Relaxed structures: Zn2SeTe

The Se and Te atoms of Zn2SeTe were arranged in different patterns on the sites that they share. All patterns used one cell of 16 atoms with 8 of these sites, and the atoms and the lattice relaxed.

Zn2SeTe (started in P3m1), relaxed in PBE+D3(BJ) (CP2K):
{"group": "Cm", "cell": {"a": 7.212, "b": 4.168, "c": 6.848, "beta": 90.0}, "sites": [["Se", "2a", 0.3333, 0, 0.3766], ["Te", "2a", 0.1667, 0.5, 0.8719], ["Zn", "2a", 0.1668, 0.5, 0.4844], ["Zn", "2a", 0.3332, 0, 0.0171]]}

Zn2SeTe (Pmc21), relaxed in PBE (GPAW):
{"group": "Pmc2_1", "cell": {"a": 4.202, "b": 7.261, "c": 6.897}, "sites": [["Se", "2a", 0, 0.3367, 0.6168], ["Te", "2b", 0.5, 0.17, 0.1176], ["Zn", "2a", 0, 0.3466, 0.9789], ["Zn", "2b", 0.5, 0.1801, 0.503]]}

Zn2SeTe (Pmc21), relaxed in PBE+D3(BJ) (CP2K):
{"group": "Pmc2_1", "cell": {"a": 4.168, "b": 7.199, "c": 6.847}, "sites": [["Se", "2a", 0, 0.3354, 0.6184], ["Te", "2b", 0.5, 0.1691, 0.1163], ["Zn", "2a", 0, 0.3493, 0.9812], ["Zn", "2b", 0.5, 0.1826, 0.5005]]}

Zn2SeTe (Cm), relaxed in PBE (GPAW):
{"group": "Cm", "cell": {"a": 15.591, "b": 4.205, "c": 7.26, "beta": 117.72}, "sites": [["Se", "2a", 0.0615, 0.5, 0.2274], ["Se", "2a", 0.3052, 0, 0.638], ["Te", "2a", 0.0555, 0, 0.7259], ["Te", "2a", 0.3119, 0.5, 0.1433], ["Zn", "2a", 0.003, 0, 0.3237], ["Zn", "2a", 0.2444, 0.5, 0.4197], ["Zn", "2a", 0.2464, 0, 0.9019], ["Zn", "2a", 0.4882, 0, 0.8363]]}

Zn2SeTe (Pmn21), relaxed in PBE (GPAW):
{"group": "Pmn2_1", "cell": {"a": 4.199, "b": 7.27, "c": 6.891}, "sites": [["Se", "2a", 0, 0.0753, 0.6131], ["Te", "2a", 0, 0.4114, 0.1207], ["Zn", "2a", 0, 0.0713, 0.9785], ["Zn", "2a", 0, 0.4005, 0.5041]]}

Zn2SeTe (Pmn21), relaxed in PBE+D3(BJ) (CP2K):
{"group": "Pmn2_1", "cell": {"a": 4.166, "b": 7.205, "c": 6.84}, "sites": [["Se", "2a", 0, 0.0719, 0.6116], ["Te", "2a", 0, 0.4121, 0.1225], ["Zn", "2a", 0, 0.0735, 0.9751], ["Zn", "2a", 0, 0.398, 0.5072]]}
